Relaxed structures: NiAl5

Films of NiAl5 with (100) faces were cut to different thicknesses. Each has the bulk's composition, and bare surfaces. Indices refer to the conventional cell of the ordered crystal (C2/m). On the cubic axes of the simpler crystal in which Al and Ni aren't told apart, (100) is of the type {111}. The in-plane lattice was held at the bulk's, and all atoms relaxed.

NiAl5 (C2/m), relaxed in PBEsol (VASP):
{"group": "C2/m", "cell": {"a": 14.026, "b": 2.822, "c": 4.699, "beta": 109.12}, "sites": [["Al", "2d", 0, 0.5, 0.5], ["Al", "4i", 0.1554, 0.5, 0.0028], ["Al", "4i", 0.1662, 0, 0.5048], ["Ni", "2a", 0, 0, 0]]}

NiAl5 (C2/m), relaxed in LDA (CP2K):
{"group": "C2/m", "cell": {"a": 13.811, "b": 2.785, "c": 4.634, "beta": 109.23}, "sites": [["Al", "2d", 0, 0.5, 0.5], ["Al", "4i", 0.1552, 0.5, 0.0029], ["Al", "4i", 0.166, 0, 0.5042], ["Ni", "2a", 0, 0, 0]]}

The (100) surface of NiAl5 (C2/m), 6.7 Å film, relaxed in PBE (GPAW):
6
Lattice="2.8504 0 0 0 4.7343 0 0 0 17.4318" pbc="T T F"
Al 1.425 3.977 6.389
Al 0 1.663 6.61
Ni 1.425 2.333 8.716
Al 0 4.7 8.716
Al 0 3.003 10.821
Al 1.425 0.688 11.043

The (100) surface of NiAl5 (C2/m), 6.7 Å film, relaxed in PBEsol (VASP):
6
Lattice="2.8211 0 0 0 4.6974 0 0 0 17.4318" pbc="T T F"
Al 1.411 3.971 6.399
Al 0 1.672 6.643
Ni 1.411 2.315 8.716
Al 0 4.663 8.716
Al 0 2.957 10.789
Al 1.411 0.658 11.033

The (100) surface of NiAl5 (C2/m), 6.7 Å film, relaxed in LDA (CP2K):
6
Lattice="2.7837 0 0 0 4.6338 0 0 0 17.4318" pbc="T T F"
Al 1.392 3.922 6.424
Al 0 1.654 6.676
Ni 1.392 2.283 8.716
Al 0 4.6 8.716
Al 0 2.913 10.756
Al 1.392 0.645 11.008

The (100) surface of NiAl5 (C2/m), 13.3 Å film, relaxed in PBE (GPAW):
12
Lattice="2.8504 0 0 0 4.7343 0 0 0 24.0992" pbc="T T F"
Al 1.425 0.173 6.203
Al 0 2.532 6.795
Al 0 0.043 8.634
Ni 1.425 2.221 8.919
Al 0 3.079 10.812
Al 1.425 0.708 10.93
Al 0 1.556 13.17
Al 1.425 3.92 13.287
Ni 0 0.043 15.18
Al 1.425 2.222 15.466
Al 1.425 4.467 17.304
Al 0 2.092 17.897

The (100) surface of NiAl5 (C2/m), 13.3 Å film, relaxed in PBEsol (VASP):
12
Lattice="2.8211 0 0 0 4.6974 0 0 0 24.0992" pbc="T T F"
Al 1.411 0.111 6.22
Al 0 2.458 6.843
Al 0 0.039 8.645
Ni 1.411 2.211 8.942
Al 0 3.057 10.817
Al 1.411 0.707 10.931
Al 0 1.54 13.169
Al 1.411 3.888 13.282
Ni 0 0.036 15.157
Al 1.411 2.207 15.455
Al 1.411 4.486 17.256
Al 0 2.136 17.879

The (100) surface of NiAl5 (C2/m), 13.3 Å film, relaxed in LDA (CP2K):
12
Lattice="2.7837 0 0 0 4.6338 0 0 0 24.0992" pbc="T T F"
Al 1.392 0.153 6.323
Al 0 2.466 6.924
Al 0 0.049 8.709
Ni 1.392 2.17 8.997
Al 0 3.012 10.835
Al 1.392 0.693 10.953
Al 0 1.523 13.147
Al 1.392 3.838 13.264
Ni 0 0.046 15.102
Al 1.392 2.167 15.39
Al 1.392 4.384 17.175
Al 0 2.064 17.777

The (100) surface of NiAl5 (C2/m), 20.0 Å film, relaxed in PBE (GPAW):
18
Lattice="2.8504 0 0 0 4.7343 0 0 0 30.7666" pbc="T T F"
Al 1.425 0.65 6.298
Al 0 2.945 6.739
Al 0 0.112 8.677
Ni 1.425 2.204 8.807
Al 0 3.063 10.751
Al 1.425 0.71 10.937
Al 0 1.574 13.151
Al 1.425 3.969 13.315
Al 1.425 2.299 15.383
Ni 0 4.666 15.383
Al 1.425 0.629 17.452
Al 0 3.023 17.616
Al 1.425 3.887 19.829
Al 0 1.534 20.016
Ni 1.425 2.393 21.96
Al 0 4.485 22.09
Al 0 1.652 24.027
Al 1.425 3.947 24.469

The (100) surface of NiAl5 (C2/m), 20.0 Å film, relaxed in PBEsol (VASP):
18
Lattice="2.8211 0 0 0 4.6974 0 0 0 30.7666" pbc="T T F"
Al 1.411 0.632 6.354
Al 0 2.911 6.816
Al 0 0.126 8.719
Ni 1.411 2.197 8.855
Al 0 3.048 10.775
Al 1.411 0.715 10.966
Al 0 1.573 13.164
Al 1.411 3.95 13.336
Al 1.411 2.281 15.383
Ni 0 4.629 15.383
Al 1.411 0.612 17.43
Al 0 2.989 17.602
Al 1.411 3.846 19.801
Al 0 1.514 19.991
Ni 1.411 2.365 21.912
Al 0 4.436 22.048
Al 0 1.651 23.95
Al 1.411 3.929 24.413

The (100) surface of NiAl5 (C2/m), 20.0 Å film, relaxed in LDA (CP2K):
18
Lattice="2.7837 0 0 0 4.6338 0 0 0 30.7666" pbc="T T F"
Al 1.392 0.635 6.494
Al 0 2.882 6.949
Al 0 0.128 8.827
Ni 1.392 2.155 8.961
Al 0 3 10.844
Al 1.392 0.7 11.037
Al 0 1.548 13.203
Al 1.392 3.896 13.373
Al 1.392 2.25 15.383
Ni 0 4.567 15.383
Al 1.392 0.604 17.393
Al 0 2.951 17.564
Al 1.392 3.8 19.729
Al 0 1.5 19.923
Ni 1.392 2.345 21.806
Al 0 4.372 21.939
Al 0 1.618 23.817
Al 1.392 3.865 24.272
